Relaxed structures: Ba5Cr5O14

In Ba5Cr5O14, one O atom in 14 (2-fold site) was replaced by F, S or As. All runs used one cell of 24 atoms, in which the atoms and the lattice relaxed.

Ba5Cr5O14 (P-3m1), spin-polarized, not the ground state, relaxed in PBEsol:
{"group": "P-3m1", "cell": {"a": 5.679, "c": 11.782}, "sites": [["Ba", "1a", 0, 0, 0], ["Ba", "2d", "1/3", "2/3", 0.2302], ["Ba", "2d", "1/3", "2/3", 0.5749], ["Cr", "1b", 0, 0, 0.5], ["Cr", "2c", 0, 0, 0.2978], ["Cr", "2d", "1/3", "2/3", 0.8637], ["O", "2d", "1/3", "2/3", 0.0063], ["O", "6i", 0.1535, 0.3069, 0.3968], ["O", "6i", 0.1652, 0.3304, 0.808]]}

Ba5Cr5O14 (P-3m1), spin-polarized, not the ground state, relaxed in r2SCAN+rVV10:
{"group": "P-3m1", "cell": {"a": 5.706, "c": 11.923}, "sites": [["Ba", "1a", 0, 0, 0], ["Ba", "2d", "1/3", "2/3", 0.2293], ["Ba", "2d", "1/3", "2/3", 0.5776], ["Cr", "1b", 0, 0, 0.5], ["Cr", "2c", 0, 0, 0.2924], ["Cr", "2d", "1/3", "2/3", 0.866], ["O", "2d", "1/3", "2/3", 0.0076], ["O", "6i", 0.151, 0.302, 0.3967], ["O", "6i", 0.1653, 0.3305, 0.8084]]}

Ba5Cr5O14 (P-3m1), spin-polarized, not the ground state, relaxed in PBEsol0:
{"group": "P-3m1", "cell": {"a": 5.665, "c": 11.828}, "sites": [["Ba", "1a", 0, 0, 0], ["Ba", "2d", "1/3", "2/3", 0.2306], ["Ba", "2d", "1/3", "2/3", 0.5776], ["Cr", "1b", 0, 0, 0.5], ["Cr", "2c", 0, 0, 0.2904], ["Cr", "2d", "1/3", "2/3", 0.8673], ["O", "2d", "1/3", "2/3", 0.008], ["O", "6i", 0.1496, 0.2992, 0.3982], ["O", "6i", 0.1659, 0.3319, 0.8087]]}

Ba5Cr5O14 (P-3m1), spin-polarized, not the ground state, relaxed in HSE06:
{"group": "P-3m1", "cell": {"a": 5.732, "c": 11.941}, "sites": [["Ba", "1a", 0, 0, 0], ["Ba", "2d", "1/3", "2/3", 0.2301], ["Ba", "2d", "1/3", "2/3", 0.5774], ["Cr", "1b", 0, 0, 0.5], ["Cr", "2c", 0, 0, 0.2903], ["Cr", "2d", "1/3", "2/3", 0.8668], ["O", "2d", "1/3", "2/3", 0.0068], ["O", "6i", 0.1487, 0.2975, 0.3982], ["O", "6i", 0.1665, 0.333, 0.8088]]}

F substituting for O (2-fold site) in Ba5Cr5O14 (P-3m1), 1 in 14, spin-polarized, not the ground state, relaxed in r2SCAN:
24
Lattice="5.749 0 0 -2.8745 4.9788 0 0 0 12.128" pbc="T T T"
Ba 0 0 0.065
F 0 3.319 0.12
Cr 2.874 1.66 1.608
O 1.424 0.822 2.257
O 4.325 0.822 2.257
O 2.874 3.334 2.257
Ba 0 3.319 2.868
Cr 0 0 3.501
O 0 1.498 4.773
O -1.577 4.23 4.773
O 1.577 4.23 4.773
Ba 2.874 1.66 5.158
Cr 0 0 6.059
Ba 0 3.319 6.868
O 1.293 0.747 7.379
O 4.456 0.747 7.379
O 2.874 3.486 7.379
Cr 0 0 8.6
Ba 2.874 1.66 9.297
O 0 1.651 9.89
O -1.445 4.153 9.89
O 1.445 4.153 9.89
Cr 0 3.319 10.406
O 2.874 1.66 12.025

F substituting for O (2-fold site) in Ba5Cr5O14 (P-3m1), 1 in 14, spin-polarized, not the ground state, relaxed in PBEsol:
24
Lattice="5.708 0 0 -2.854 4.9433 0 0 0 11.8055" pbc="T T T"
Ba 0 0 -0.001
F 0 3.296 0.179
Cr 2.854 1.648 1.622
O 1.419 0.819 2.272
O 4.29 0.819 2.272
O 2.854 3.305 2.272
Ba 0 3.296 2.75
Cr 0 0 3.512
O 0 1.506 4.688
O -1.55 4.19 4.688
O 1.55 4.19 4.688
Ba 2.854 1.648 5.031
Cr 0 0 5.93
Ba 0 3.296 6.728
O 1.317 0.76 7.118
O 4.391 0.76 7.118
O 2.854 3.422 7.118
Cr 0 0 8.298
Ba 2.854 1.648 9.072
O 0 1.559 9.572
O -1.503 4.164 9.572
O 1.503 4.164 9.572
Cr 0 3.296 9.947
O 2.854 1.648 11.746

F substituting for O (2-fold site) in Ba5Cr5O14 (P-3m1), 1 in 14, spin-polarized, not the ground state, relaxed in r2SCAN+rVV10:
24
Lattice="5.7197 0 0 -2.8598 4.9534 0 0 0 12.0878" pbc="T T T"
Ba 0 0 0.06
F 0 3.302 0.129
Cr 2.86 1.651 1.596
O 1.415 0.817 2.248
O 4.305 0.817 2.248
O 2.86 3.32 2.248
Ba 0 3.302 2.856
Cr 0 0 3.488
O 0 1.496 4.758
O -1.564 4.205 4.758
O 1.564 4.205 4.758
Ba 2.86 1.651 5.137
Cr 0 0 6.04
Ba 0 3.302 6.852
O 1.292 0.746 7.355
O 4.428 0.746 7.355
O 2.86 3.462 7.355
Cr 0 0 8.574
Ba 2.86 1.651 9.267
O 0 1.637 9.859
O -1.442 4.135 9.859
O 1.442 4.135 9.859
Cr 0 3.302 10.38
O 2.86 1.651 11.972

F substituting for O (2-fold site) in Ba5Cr5O14 (P-3m1), 1 in 14, spin-polarized, not the ground state, relaxed in PBEsol0:
24
Lattice="5.6811 0 0 -2.8405 4.92 0 0 0 12.0001" pbc="T T T"
Ba 0 0 0.074
F 0 3.28 0.113
Cr 2.841 1.64 1.582
O 1.408 0.813 2.227
O 4.273 0.813 2.227
O 2.841 3.294 2.227
Ba 0 3.28 2.853
Cr 0 0 3.457
O 0 1.482 4.718
O -1.557 4.179 4.718
O 1.557 4.179 4.718
Ba 2.841 1.64 5.123
Cr 0 0 5.996
Ba 0 3.28 6.773
O 1.279 0.739 7.304
O 4.402 0.739 7.304
O 2.841 3.443 7.304
Cr 0 0 8.519
Ba 2.841 1.64 9.175
O 0 1.637 9.797
O -1.422 4.101 9.797
O 1.422 4.101 9.797
Cr 0 3.28 10.303
O 2.841 1.64 11.894

F substituting for O (2-fold site) in Ba5Cr5O14 (P-3m1), 1 in 14, spin-polarized, not the ground state, relaxed in HSE06:
24
Lattice="5.7496 0 0 -2.8748 4.9793 0 0 0 12.1193" pbc="T T T"
Ba 0 0 0.083
F 0 3.32 0.104
Cr 2.875 1.66 1.603
O 1.43 0.826 2.25
O 4.319 0.826 2.25
O 2.875 3.328 2.25
Ba 0 3.32 2.885
Cr 0 0 3.496
O 0 1.494 4.765
O -1.581 4.232 4.765
O 1.581 4.232 4.765
Ba 2.875 1.66 5.168
Cr 0 0 6.054
Ba 0 3.32 6.836
O 1.29 0.745 7.377
O 4.46 0.745 7.377
O 2.875 3.49 7.377
Cr 0 0 8.594
Ba 2.875 1.66 9.263
O 0 1.667 9.894
O -1.432 4.146 9.894
O 1.432 4.146 9.894
Cr 0 3.32 10.399
O 2.875 1.66 12.028

S substituting for O (2-fold site) in Ba5Cr5O14 (P-3m1), 1 in 14, spin-polarized, not the ground state, relaxed in r2SCAN:
24
Lattice="5.7461 0 0 -2.873 4.9762 0 0 0 12.4175" pbc="T T T"
Ba 0 0 0.054
O 2.873 1.659 0.097
S 0 3.317 0.142
Cr 2.873 1.659 1.765
O 1.445 0.834 2.466
O 4.302 0.834 2.466
O 2.873 3.308 2.466
Ba 0 3.317 3.075
Cr 0 0 3.658
O 0 1.485 4.945
O -1.587 4.234 4.945
O 1.587 4.234 4.945
Ba 2.873 1.659 5.291
Cr 0 0 6.207
Ba 0 3.317 7.063
O 1.3 0.751 7.475
O 4.446 0.751 7.475
O 2.873 3.475 7.475
Cr 0 0 8.704
Ba 2.873 1.659 9.493
O 0 1.634 9.914
O -1.458 4.159 9.914
O 1.458 4.159 9.914
Cr 0 3.317 10.431

S substituting for O (2-fold site) in Ba5Cr5O14 (P-3m1), 1 in 14, spin-polarized, not the ground state, relaxed in r2SCAN+rVV10:
24
Lattice="5.7195 0 0 -2.8598 4.9533 0 0 0 12.3489" pbc="T T T"
Ba 0 0 0.044
O 2.86 1.651 0.063
S 0 3.302 0.155
Cr 2.86 1.651 1.736
O 1.436 0.829 2.445
O 4.284 0.829 2.445
O 2.86 3.296 2.445
Ba 0 3.302 3.06
Cr 0 0 3.632
O 0 1.483 4.919
O -1.576 4.212 4.919
O 1.576 4.212 4.919
Ba 2.86 1.651 5.257
Cr 0 0 6.174
Ba 0 3.302 7.033
O 1.3 0.75 7.436
O 4.42 0.75 7.436
O 2.86 3.452 7.436
Cr 0 0 8.662
Ba 2.86 1.651 9.458
O 0 1.619 9.87
O -1.457 4.144 9.87
O 1.457 4.144 9.87
Cr 0 3.302 10.381

S substituting for O (2-fold site) in Ba5Cr5O14 (P-3m1), 1 in 14, spin-polarized, not the ground state, relaxed in HSE06:
24
Lattice="5.7466 0 0 -2.8733 4.9767 0 0 0 12.3674" pbc="T T T"
Ba 0 0 0.129
O 2.873 1.659 0.076
S 0 3.318 0.144
Cr 2.873 1.659 1.739
O 1.439 0.831 2.493
O 4.307 0.831 2.493
O 2.873 3.315 2.493
Ba 0 3.318 3.063
Cr 0 0 3.643
O 0 1.475 4.974
O -1.596 4.239 4.974
O 1.596 4.239 4.974
Ba 2.873 1.659 5.211
Cr 0 0 6.175
Ba 0 3.318 7.044
O 1.284 0.742 7.4
O 4.462 0.742 7.4
O 2.873 3.494 7.4
Cr 0 0 8.663
Ba 2.873 1.659 9.466
O 0 1.65 9.84
O -1.444 4.152 9.84
O 1.444 4.152 9.84
Cr 0 3.318 10.384

As substituting for O (2-fold site) in Ba5Cr5O14 (P-3m1), 1 in 14, spin-polarized, not the ground state, relaxed in r2SCAN:
24
Lattice="5.7495 0 0 -2.8748 4.9793 0 0 0 12.6048" pbc="T T T"
Ba 0 0 0.061
O 2.875 1.66 0.149
As 0 3.32 0.114
Cr 2.875 1.66 1.826
O 1.442 0.833 2.506
O 4.307 0.833 2.506
O 2.875 3.314 2.506
Ba 0 3.32 3.193
Cr 0 0 3.714
O 0 1.485 5.015
O -1.589 4.237 5.015
O 1.589 4.237 5.015
Ba 2.875 1.66 5.394
Cr 0 0 6.294
Ba 0 3.32 7.144
O 1.296 0.748 7.613
O 4.454 0.748 7.613
O 2.875 3.483 7.613
Cr 0 0 8.836
Ba 2.875 1.66 9.564
O 0 1.657 10.037
O -1.44 4.151 10.037
O 1.44 4.151 10.037
Cr 0 3.32 10.549

As substituting for O (2-fold site) in Ba5Cr5O14 (P-3m1), 1 in 14, spin-polarized, not the ground state, relaxed in PBEsol:
24
Lattice="5.6855 0 0 -2.8427 4.9238 0 0 0 12.441" pbc="T T T"
O 2.843 1.641 0.132
As 0 3.283 0.13
Cr 2.843 1.641 1.792
O 1.422 0.821 2.502
O 4.264 0.821 2.502
O 2.843 3.282 2.502
Ba 0 3.283 3.133
Cr 0 0 3.667
O 0 1.474 4.965
O -1.566 4.187 4.965
O 1.566 4.187 4.965
Ba 2.843 1.641 5.315
Cr 0 0 6.22
Ba 0 3.283 7.076
O 1.291 0.745 7.497
O 4.395 0.745 7.497
O 2.843 3.434 7.497
Cr 0 0 8.729
Ba 2.843 1.641 9.472
O 0 1.608 9.891
O -1.45 4.12 9.891
O 1.45 4.12 9.891
Cr 0 3.283 10.409
Ba 0 0 12.43

As substituting for O (2-fold site) in Ba5Cr5O14 (P-3m1), 1 in 14, spin-polarized, not the ground state, relaxed in r2SCAN+rVV10:
24
Lattice="5.722 0 0 -2.861 4.9554 0 0 0 12.5163" pbc="T T T"
Ba 0 0 0.032
O 2.861 1.652 0.105
As 0 3.304 0.133
Cr 2.861 1.652 1.786
O 1.433 0.827 2.475
O 4.289 0.827 2.475
O 2.861 3.301 2.475
Ba 0 3.304 3.17
Cr 0 0 3.676
O 0 1.482 4.98
O -1.578 4.215 4.98
O 1.578 4.215 4.98
Ba 2.861 1.652 5.352
Cr 0 0 6.252
Ba 0 3.304 7.106
O 1.295 0.748 7.564
O 4.427 0.748 7.564
O 2.861 3.46 7.564
Cr 0 0 8.785
Ba 2.861 1.652 9.526
O 0 1.64 9.983
O -1.441 4.136 9.983
O 1.441 4.136 9.983
Cr 0 3.304 10.489
